Crystal record: In5P3As2 (Cm)

The starting structure is that of InP (F-43m), with 2/5 of the P replaced by As in one ordered arrangement.

The geometry is from PBEsol (VASP, 450 eV cutoff) under symmetry constraints. Values from the machine-learned potential PET-OMat-S follow a separate relaxation.

Computing times, on virtual CPUs of a shared server
Method | k-points | One run
PBEsol (VASP) | 6×6×6 | 3.4 min on 4 CPUs
r2SCAN (VASP) | 6×6×6 | 4.5 min on 16 CPUs
PET-OMat-S | n/a | under 1 s on 1 CPU
One run is the wall time to compute the 10-atom cell from scratch, at fixed geometry with those k-points, plus any analysis of its bands, orbitals and charges, which differs between methods.

The formation energy's elemental references include orthorhombic P.

The crystal is monoclinic (Cm). Its primitive cell in extended XYZ format, in Å:
10
Lattice="0 -4.2192 0 -6.9914 2.1096 0.0032 -1.9026 2.1096 -8.9783" pbc="T T T"
P -3.794 0 -3.159
P -0.646 -2.11 -1.32
P -3.175 -2.11 -6.728
As -6.994 2.11 -4.903
As -6.355 0 -8.571
In -1.964 2.11 -8.973
In -5.679 2.11 -7.176
In -2.587 0 -5.406
In -6.323 0 -3.504
In -3.136 -2.11 -1.87

Formation energy (eV/atom): PBEsol gives −0.196, PET-OMat-S gives −0.228
Bulk modulus (GPa): PET-OMat-S gives 54

A sample of this composition has been made, with a cell that fits F-43m (Hudait et al., 2004).

At 0 K, PBEsol finds no imaginary vibration at the zone centre.